Relaxed structures: MgTi

In MgTi, every Mg atom was replaced by Zn, Ag or Cd. Each began in the structure of MgTi, and the atoms and the lattice relaxed within its symmetry.

MgTi (P-6m2), relaxed in r2SCAN (our DFT code):
{"group": "P-6m2", "cell": {"a": 3.028, "c": 14.708}, "sites": [["Mg", "1a", 0, 0, 0], ["Mg", "2h", "1/3", "2/3", 0.179], ["Ti", "1d", "1/3", "2/3", 0.5], ["Ti", "2g", 0, 0, 0.3494]]}

MgTi (P-6m2), relaxed in PBEsol (our DFT code):
{"group": "P-6m2", "cell": {"a": 3.004, "c": 14.623}, "sites": [["Mg", "1a", 0, 0, 0], ["Mg", "2h", "1/3", "2/3", 0.1803], ["Ti", "1d", "1/3", "2/3", 0.5], ["Ti", "2g", 0, 0, 0.3502]]}

MgTi (P-6m2), relaxed in optB88-vdW (VASP):
{"group": "P-6m2", "cell": {"a": 3.017, "c": 14.667}, "sites": [["Mg", "1a", 0, 0, 0], ["Mg", "2h", "1/3", "2/3", 0.1796], ["Ti", "1d", "1/3", "2/3", 0.5], ["Ti", "2g", 0, 0, 0.3495]]}

ZnTi (P-6m2), relaxed in r2SCAN (our DFT code):
{"group": "P-6m2", "cell": {"a": 2.877, "c": 13.376}, "sites": [["Ti", "1d", "1/3", "2/3", 0.5], ["Ti", "2g", 0, 0, 0.328], ["Zn", "1a", 0, 0, 0], ["Zn", "2h", "1/3", "2/3", 0.1589]]}

ZnTi (P-6m2), relaxed in PBEsol (our DFT code):
{"group": "P-6m2", "cell": {"a": 2.836, "c": 13.364}, "sites": [["Ti", "1d", "1/3", "2/3", 0.5], ["Ti", "2g", 0, 0, 0.3283], ["Zn", "1a", 0, 0, 0], ["Zn", "2h", "1/3", "2/3", 0.1593]]}

ZnTi (P-6m2), relaxed in optB88-vdW (VASP):
{"group": "P-6m2", "cell": {"a": 2.883, "c": 13.475}, "sites": [["Ti", "1d", "1/3", "2/3", 0.5], ["Ti", "2g", 0, 0, 0.3304], ["Zn", "1a", 0, 0, 0], ["Zn", "2h", "1/3", "2/3", 0.1619]]}

AgTi (P-6m2), relaxed in r2SCAN (our DFT code):
{"group": "P-6m2", "cell": {"a": 2.919, "c": 14.05}, "sites": [["Ag", "1a", 0, 0, 0], ["Ag", "2h", "1/3", "2/3", 0.1709], ["Ti", "1d", "1/3", "2/3", 0.5], ["Ti", "2g", 0, 0, 0.3389]]}

AgTi (P-6m2), relaxed in PBEsol (our DFT code):
{"group": "P-6m2", "cell": {"a": 2.877, "c": 13.941}, "sites": [["Ag", "1a", 0, 0, 0], ["Ag", "2h", "1/3", "2/3", 0.1703], ["Ti", "1d", "1/3", "2/3", 0.5], ["Ti", "2g", 0, 0, 0.3383]]}

AgTi (P-6m2), relaxed in optB88-vdW (VASP):
{"group": "P-6m2", "cell": {"a": 2.916, "c": 14.092}, "sites": [["Ag", "1a", 0, 0, 0], ["Ag", "2h", "1/3", "2/3", 0.1723], ["Ti", "1d", "1/3", "2/3", 0.5], ["Ti", "2g", 0, 0, 0.3401]]}

CdTi (P-6m2), relaxed in r2SCAN (our DFT code):
{"group": "P-6m2", "cell": {"a": 3.021, "c": 14.474}, "sites": [["Cd", "1a", 0, 0, 0], ["Cd", "2h", "1/3", "2/3", 0.1776], ["Ti", "1d", "1/3", "2/3", 0.5], ["Ti", "2g", 0, 0, 0.3467]]}

CdTi (P-6m2), relaxed in PBEsol (our DFT code):
{"group": "P-6m2", "cell": {"a": 2.988, "c": 14.351}, "sites": [["Cd", "1a", 0, 0, 0], ["Cd", "2h", "1/3", "2/3", 0.1777], ["Ti", "1d", "1/3", "2/3", 0.5], ["Ti", "2g", 0, 0, 0.3466]]}

CdTi (P-6m2), relaxed in optB88-vdW (VASP):
{"group": "P-6m2", "cell": {"a": 3.028, "c": 14.547}, "sites": [["Cd", "1a", 0, 0, 0], ["Cd", "2h", "1/3", "2/3", 0.1806], ["Ti", "1d", "1/3", "2/3", 0.5], ["Ti", "2g", 0, 0, 0.3488]]}

CdTi (P-6m2), held on the lattice of MgTi, relaxed in r2SCAN (our DFT code):
{"group": "P-6m2", "cell": {"a": 3.028, "c": 14.706}, "sites": [["Cd", "1a", 0, 0, 0], ["Cd", "2h", "1/3", "2/3", 0.1791], ["Ti", "1d", "1/3", "2/3", 0.5], ["Ti", "2g", 0, 0, 0.3477]]}

CdTi (P-6m2), held on the lattice of MgTi, relaxed in PBEsol (our DFT code):
{"group": "P-6m2", "cell": {"a": 3.004, "c": 14.624}, "sites": [["Cd", "1a", 0, 0, 0], ["Cd", "2h", "1/3", "2/3", 0.1795], ["Ti", "1d", "1/3", "2/3", 0.5], ["Ti", "2g", 0, 0, 0.3479]]}

CdTi (P-6m2), held on the lattice of MgTi, relaxed in optB88-vdW (VASP):
{"group": "P-6m2", "cell": {"a": 3.017, "c": 14.668}, "sites": [["Cd", "1a", 0, 0, 0], ["Cd", "2h", "1/3", "2/3", 0.1812], ["Ti", "1d", "1/3", "2/3", 0.5], ["Ti", "2g", 0, 0, 0.3492]]}
